Computed properties of Pb3Si5Ge8 (Pmm2)

This crystal was built from Sn3Si5Ge8 (Pmm2; itself made from SiGe by substitution) by replacing Sn by Pb.

Method
PBE: plane-wave DFT (GPAW), gave the structure
PET-MAD-S 1.6: machine-learned potential, relaxed for itself

Computing times, on virtual CPUs of a shared server
Method | k-points | One run
PBE (GPAW) | 8×4×3 | 2.9 min on 8 CPUs
r2SCAN (VASP) | 8×4×3 | not given
PET-MAD-S 1.6 | n/a | under 1 s on 1 CPU
One run is the wall time to compute the 16-atom cell from scratch, at fixed geometry with those k-points, plus any analysis of its bands, orbitals and charges, which differs between methods.

The density of states is a broadened average over interpolated bands, and can be 20% or more from the value at the Fermi level itself.

Structure
{"space_group": "Pmm2 (No. 25)", "abc_angstrom": [4.129, 8.336, 11.981], "angles": [90, 90, 90], "sites": [["Si", "1c", 0.5, 0, 0.7342], ["Si", "2g", 0, 0.2445, 0.5071], ["Si", "1c", 0.5, 0, 0.2692], ["Si", "1d", 0.5, 0.5, 0.736], ["Ge", "2h", 0.5, 0.246, 0.8464], ["Ge", "1a", 0, 0, 0.6224], ["Ge", "2h", 0.5, 0.2328, 0.3937], ["Ge", "1a", 0, 0, 0.1537], ["Ge", "1b", 0, 0.5, 0.1202], ["Ge", "1b", 0, 0.5, 0.6184], ["Pb", "2g", 0, 0.2378, 0.9939], ["Pb", "1d", 0.5, 0.5, 0.2637]]}

Properties
Property | Method and value
Formation energy (eV/atom) | PBE gives 0.178, PET-MAD-S 1.6 gives 0.161
Volume per atom (Å³) | PBE gives 25.77, PET-MAD-S 1.6 gives 24.99
Bulk modulus (GPa) | PET-MAD-S 1.6 gives 61
Density of states within 0.4 eV of E_F (states/eV per atom) | PBE gives 0.14

It has no band gap in PBE.

Stability
At 0 K, PET-MAD-S 1.6 finds no imaginary vibration in a supercell of 32 atoms. In PBE it is unstable against its elements.